Relaxed structures: HfO2

Biaxial strain was applied to HfO2 in the (001) plane. Positive strain is tensile. The atoms and the rest of the lattice relaxed, so that the only stress is the imposed one.

HfO2 (Pca21), -1.2% biaxial strain in the (001) plane, relaxed in PBEsol (VASP):
{"group": "Pca2_1", "cell": {"a": 5.142, "b": 4.938, "c": 5.062}, "sites": [["Hf", "4a", 0.0338, 0.2689, 0.2426], ["O", "4a", 0.1307, 0.0739, 0.8789], ["O", "4a", 0.2378, 0.5435, 0.4915]]}

HfO2 (Pca21), +1.2% biaxial strain in the (001) plane, relaxed in PBEsol (VASP):
{"group": "Pca2_1", "cell": {"a": 5.267, "b": 5.058, "c": 4.984}, "sites": [["Hf", "4a", 0.033, 0.2667, 0.2413], ["O", "4a", 0.1334, 0.0697, 0.8809], ["O", "4a", 0.2311, 0.5373, 0.4909]]}

HfO2 (Pca21), +2.4% biaxial strain in the (001) plane, relaxed in PBEsol (VASP):
{"group": "Pca2_1", "cell": {"a": 5.33, "b": 5.118, "c": 4.952}, "sites": [["Hf", "4a", 0.0328, 0.2653, 0.2396], ["O", "4a", 0.1349, 0.0667, 0.8827], ["O", "4a", 0.2245, 0.533, 0.4908]]}

HfO2 (Pca21), +2.4% biaxial strain in the (001) plane, other dimensions held, relaxed in PBEsol (VASP):
{"group": "Pca2_1", "cell": {"a": 5.33, "b": 5.118, "c": 5.021}, "sites": [["Hf", "4a", 0.0331, 0.2647, 0.2373], ["O", "4a", 0.1369, 0.0635, 0.8861], ["O", "4a", 0.2218, 0.5309, 0.4897]]}
